Relaxed structures: LaFeO3

Biaxial strain was applied to LaFeO3 in the (001) plane. Positive strain is tensile. Indices refer to the conventional cell of the ordered crystal (Imma). The atoms and the rest of the lattice relaxed, so that the only stress is the imposed one.

LaFeO3 (Imma), spin-polarized, relaxed in PBEsol (doubtful):
{"group": "Imma", "cell": {"a": 5.379, "b": 7.598, "c": 5.446}, "sites": [["Fe", "4a", 0, 0, 0], ["La", "4e", 0, 0.25, 0.4974], ["O", "4e", 0, 0.25, 0.9446], ["O", "8g", 0.25, 0.0291, 0.25]]}

LaFeO3 (Imma), spin-polarized, relaxed in HSE06:
{"group": "Imma", "cell": {"a": 5.537, "b": 7.862, "c": 5.597}, "sites": [["Fe", "4a", 0, 0, 0], ["La", "4e", 0, 0.25, 0.4897], ["O", "4e", 0, 0.25, 0.9115], ["O", "8g", 0.25, 0.0492, 0.25]]}

LaFeO3 (Imma), -1.6% biaxial strain in the (001) plane, spin-polarized, relaxed in r2SCAN:
{"group": "Imma", "cell": {"a": 5.449, "b": 7.746, "c": 5.663}, "sites": [["Fe", "4a", 0, 0, 0], ["La", "4e", 0, 0.25, 0.494], ["O", "4e", 0, 0.25, 0.9152], ["O", "8g", 0.25, 0.0457, 0.25]]}

LaFeO3 (Imma), -1.6% biaxial strain in the (001) plane, spin-polarized, relaxed in PBEsol (doubtful):
{"group": "Imma", "cell": {"a": 5.293, "b": 7.477, "c": 5.523}, "sites": [["Fe", "4a", 0, 0, 0], ["La", "4e", 0, 0.25, 0.5002], ["O", "4e", 0, 0.25, 0.9429], ["O", "8g", 0.25, 0.0291, 0.25]]}

LaFeO3 (Imma), -1.6% biaxial strain in the (001) plane, spin-polarized, relaxed in HSE06:
{"group": "Imma", "cell": {"a": 5.448, "b": 7.736, "c": 5.659}, "sites": [["Fe", "4a", 0, 0, 0], ["La", "4e", 0, 0.25, 0.4924], ["O", "4e", 0, 0.25, 0.9111], ["O", "8g", 0.25, 0.0485, 0.25]]}

LaFeO3 (Imma), -0.8% biaxial strain in the (001) plane, spin-polarized, relaxed in r2SCAN:
{"group": "Imma", "cell": {"a": 5.493, "b": 7.809, "c": 5.637}, "sites": [["Fe", "4a", 0, 0, 0], ["La", "4e", 0, 0.25, 0.4926], ["O", "4e", 0, 0.25, 0.9137], ["O", "8g", 0.25, 0.0469, 0.25]]}

LaFeO3 (Imma), -0.8% biaxial strain in the (001) plane, spin-polarized, relaxed in PBEsol (doubtful):
{"group": "Imma", "cell": {"a": 5.336, "b": 7.537, "c": 5.484}, "sites": [["Fe", "4a", 0, 0, 0], ["La", "4e", 0, 0.25, 0.4988], ["O", "4e", 0, 0.25, 0.9438], ["O", "8g", 0.25, 0.029, 0.25]]}

LaFeO3 (Imma), -0.8% biaxial strain in the (001) plane, spin-polarized, relaxed in HSE06:
{"group": "Imma", "cell": {"a": 5.492, "b": 7.799, "c": 5.627}, "sites": [["Fe", "4a", 0, 0, 0], ["La", "4e", 0, 0.25, 0.491], ["O", "4e", 0, 0.25, 0.9114], ["O", "8g", 0.25, 0.0488, 0.25]]}

LaFeO3 (Imma), +0.8% biaxial strain in the (001) plane, spin-polarized, relaxed in r2SCAN:
{"group": "Imma", "cell": {"a": 5.582, "b": 7.935, "c": 5.577}, "sites": [["Fe", "4a", 0, 0, 0], ["La", "4e", 0, 0.25, 0.5103], ["O", "4e", 0, 0.25, 0.0867], ["O", "8g", 0.25, 0.0481, 0.75]]}

LaFeO3 (Imma), +0.8% biaxial strain in the (001) plane, spin-polarized, relaxed in PBEsol (doubtful):
{"group": "Imma", "cell": {"a": 5.423, "b": 7.659, "c": 5.41}, "sites": [["Fe", "4a", 0, 0, 0], ["La", "4e", 0, 0.25, 0.5041], ["O", "4e", 0, 0.25, 0.0551], ["O", "8g", 0.25, 0.0295, 0.75]]}

LaFeO3 (Imma), +0.8% biaxial strain in the (001) plane, spin-polarized, relaxed in HSE06:
{"group": "Imma", "cell": {"a": 5.581, "b": 7.925, "c": 5.563}, "sites": [["Fe", "4a", 0, 0, 0], ["La", "4e", 0, 0.25, 0.5119], ["O", "4e", 0, 0.25, 0.0884], ["O", "8g", 0.25, 0.0497, 0.75]]}

LaFeO3 (Imma), +1.6% biaxial strain in the (001) plane, spin-polarized, relaxed in r2SCAN:
{"group": "Imma", "cell": {"a": 5.626, "b": 7.998, "c": 5.546}, "sites": [["Fe", "4a", 0, 0, 0], ["La", "4e", 0, 0.25, 0.4881], ["O", "4e", 0, 0.25, 0.9133], ["O", "8g", 0.25, 0.0487, 0.25]]}

LaFeO3 (Imma), +1.6% biaxial strain in the (001) plane, spin-polarized, relaxed in PBEsol (doubtful):
{"group": "Imma", "cell": {"a": 5.466, "b": 7.72, "c": 5.374}, "sites": [["Fe", "4a", 0, 0, 0], ["La", "4e", 0, 0.25, 0.4943], ["O", "4e", 0, 0.25, 0.9452], ["O", "8g", 0.25, 0.0299, 0.25]]}

LaFeO3 (Imma), +1.6% biaxial strain in the (001) plane, spin-polarized, relaxed in HSE06:
{"group": "Imma", "cell": {"a": 5.625, "b": 7.988, "c": 5.532}, "sites": [["Fe", "4a", 0, 0, 0], ["La", "4e", 0, 0.25, 0.4865], ["O", "4e", 0, 0.25, 0.9117], ["O", "8g", 0.25, 0.0502, 0.25]]}

LaFeO3 (Imma), +1.6% biaxial strain in the (001) plane, other dimensions held, spin-polarized, relaxed in r2SCAN:
{"group": "Imma", "cell": {"a": 5.626, "b": 7.998, "c": 5.608}, "sites": [["Fe", "4a", 0, 0, 0], ["La", "4e", 0, 0.25, 0.5116], ["O", "4e", 0, 0.25, 0.0886], ["O", "8g", 0.25, 0.0496, 0.75]]}

LaFeO3 (Imma), +1.6% biaxial strain in the (001) plane, other dimensions held, spin-polarized, relaxed in PBEsol (doubtful):
{"group": "Imma", "cell": {"a": 5.466, "b": 7.72, "c": 5.446}, "sites": [["Fe", "4a", 0, 0, 0], ["La", "4e", 0, 0.25, 0.4948], ["O", "4e", 0, 0.25, 0.941], ["O", "8g", 0.25, 0.0319, 0.25]]}

LaFeO3 (Imma), +1.6% biaxial strain in the (001) plane, other dimensions held, spin-polarized, relaxed in HSE06:
{"group": "Imma", "cell": {"a": 5.625, "b": 7.988, "c": 5.597}, "sites": [["Fe", "4a", 0, 0, 0], ["La", "4e", 0, 0.25, 0.5131], ["O", "4e", 0, 0.25, 0.0901], ["O", "8g", 0.25, 0.0508, 0.75]]}
